Relaxed structures: Cd12Zn4S4AsSe11

A second As atom was put on Se sites at different distances from the first, in As-doped Cd3ZnSSe3. All runs used one cell of 32 atoms, in which the atoms and the lattice relaxed.

Cd12Zn4S4AsSe11 (P3m1), spin-polarized, relaxed in r2SCAN:
{"group": "P3m1", "cell": {"a": 8.339, "c": 13.997}, "sites": [["As", "1a", 0, 0, 0.9285], ["Cd", "1a", 0, 0, 0.2673], ["Cd", "1a", 0, 0, 0.7449], ["Cd", "1b", "1/3", "2/3", 0.0009], ["Cd", "3d", 0.0031, 0.5016, 0.2683], ["Cd", "3d", 0.3251, 0.1626, 0.0068], ["Cd", "3d", 0.5012, 0.0023, 0.7416], ["S", "1a", 0, 0, 0.4489], ["S", "3d", 0.0012, 0.5006, 0.4495], ["Se", "1b", "1/3", "2/3", 0.1905], ["Se", "1b", "1/3", "2/3", 0.6707], ["Se", "3d", 0.3323, 0.1661, 0.6678], ["Se", "3d", 0.3352, 0.1676, 0.1949], ["Se", "3d", 0.5019, 0.0038, 0.9312], ["Zn", "1b", "1/3", "2/3", 0.4954], ["Zn", "3d", 0.3333, 0.1667, 0.4932]]}

Cd12Zn4S4AsSe11 (P3m1), spin-polarized, relaxed in PBEsol:
{"group": "P3m1", "cell": {"a": 8.269, "c": 13.879}, "sites": [["As", "1a", 0, 0, 0.9285], ["Cd", "1a", 0, 0, 0.2674], ["Cd", "1a", 0, 0, 0.7449], ["Cd", "1b", "1/3", "2/3", 0.0001], ["Cd", "3d", 0.0036, 0.5018, 0.2684], ["Cd", "3d", 0.3242, 0.1621, 0.007], ["Cd", "3d", 0.5012, 0.0025, 0.7422], ["S", "1a", 0, 0, 0.4489], ["S", "3d", 0.0013, 0.5006, 0.4495], ["Se", "1b", "1/3", "2/3", 0.19], ["Se", "1b", "1/3", "2/3", 0.6711], ["Se", "3d", 0.3323, 0.1661, 0.6678], ["Se", "3d", 0.3354, 0.1677, 0.195], ["Se", "3d", 0.5023, 0.0046, 0.9315], ["Zn", "1b", "1/3", "2/3", 0.4949], ["Zn", "3d", 0.3335, 0.1667, 0.4924]]}

Cd6Zn2S2AsSe5 (Pm), close pair, spin-polarized, relaxed in r2SCAN:
{"group": "Pm", "cell": {"a": 7.229, "b": 4.119, "c": 14.089, "beta": 90.04}, "sites": [["As", "1a", 0.0005, 0, 0.9291], ["Cd", "1a", 0.0041, 0, 0.7456], ["Cd", "1a", 0.6726, 0, 0.003], ["Cd", "1a", 0.996, 0, 0.2681], ["Cd", "1b", 0.162, 0.5, 0.0098], ["Cd", "1b", 0.4984, 0.5, 0.7407], ["Cd", "1b", 0.5034, 0.5, 0.27], ["S", "1a", 0.997, 0, 0.4482], ["S", "1b", 0.4992, 0.5, 0.4495], ["Se", "1a", 0.6659, 0, 0.1913], ["Se", "1a", 0.6714, 0, 0.6687], ["Se", "1b", 0.1676, 0.5, 0.6659], ["Se", "1b", 0.1707, 0.5, 0.1958], ["Se", "1b", 0.4946, 0.5, 0.93], ["Zn", "1a", 0.6652, 0, 0.4951], ["Zn", "1b", 0.1646, 0.5, 0.4927]]}

Cd6Zn2S2AsSe5 (Pm), close pair, spin-polarized, relaxed in PBEsol:
{"group": "Pm", "cell": {"a": 7.163, "b": 4.085, "c": 13.979, "beta": 90.05}, "sites": [["As", "1a", 0.0018, 0, 0.9292], ["Cd", "1a", 0.0041, 0, 0.7459], ["Cd", "1a", 0.673, 0, 0.0025], ["Cd", "1a", 0.9955, 0, 0.2682], ["Cd", "1b", 0.1609, 0.5, 0.0102], ["Cd", "1b", 0.4979, 0.5, 0.7416], ["Cd", "1b", 0.504, 0.5, 0.2701], ["S", "1a", 0.997, 0, 0.4482], ["S", "1b", 0.4994, 0.5, 0.4495], ["Se", "1a", 0.6656, 0, 0.1908], ["Se", "1a", 0.6713, 0, 0.6689], ["Se", "1b", 0.1675, 0.5, 0.6657], ["Se", "1b", 0.1708, 0.5, 0.1961], ["Se", "1b", 0.4938, 0.5, 0.9303], ["Zn", "1a", 0.6655, 0, 0.4945], ["Zn", "1b", 0.1651, 0.5, 0.4917]]}

Cd6Zn2S2AsSe5 (P3m1), far pair, spin-polarized, relaxed in r2SCAN:
{"group": "P3m1", "cell": {"a": 8.3, "c": 14.095}, "sites": [["As", "1a", 0, 0, 0.9249], ["As", "1b", "1/3", "2/3", 0.6673], ["Cd", "1a", 0, 0, 0.2703], ["Cd", "1a", 0, 0, 0.7415], ["Cd", "1b", "1/3", "2/3", 0.002], ["Cd", "3d", 0.0021, 0.501, 0.2679], ["Cd", "3d", 0.0055, 0.5027, 0.7445], ["Cd", "3d", 0.3221, 0.161, 0.008], ["S", "1a", 0, 0, 0.4501], ["S", "3d", 0.5007, 0.0013, 0.4474], ["Se", "1b", "1/3", "2/3", 0.1902], ["Se", "3d", 0.3332, 0.1666, 0.1942], ["Se", "3d", 0.3361, 0.1681, 0.6675], ["Se", "3d", 0.5026, 0.0052, 0.9324], ["Zn", "1b", "1/3", "2/3", 0.4966], ["Zn", "3d", 0.3363, 0.1681, 0.4927]]}

Cd6Zn2S2AsSe5 (P3m1), far pair, spin-polarized, relaxed in PBEsol (doubtful):
{"group": "P3m1", "cell": {"a": 8.227, "c": 13.971}, "sites": [["As", "1a", 0, 0, 0.9243], ["As", "1b", "1/3", "2/3", 0.6677], ["Cd", "1a", 0, 0, 0.2708], ["Cd", "1a", 0, 0, 0.7409], ["Cd", "1b", "1/3", "2/3", 0.0007], ["Cd", "3d", 0.0025, 0.5013, 0.2679], ["Cd", "3d", 0.0068, 0.5034, 0.7452], ["Cd", "3d", 0.3199, 0.1599, 0.008], ["S", "1a", 0, 0, 0.4507], ["S", "3d", 0.5005, 0.001, 0.4474], ["Se", "1b", "1/3", "2/3", 0.1894], ["Se", "3d", 0.3331, 0.1666, 0.1942], ["Se", "3d", 0.3374, 0.1687, 0.6679], ["Se", "3d", 0.5035, 0.0069, 0.9326], ["Zn", "1b", "1/3", "2/3", 0.4961], ["Zn", "3d", 0.3364, 0.1682, 0.4922]]}
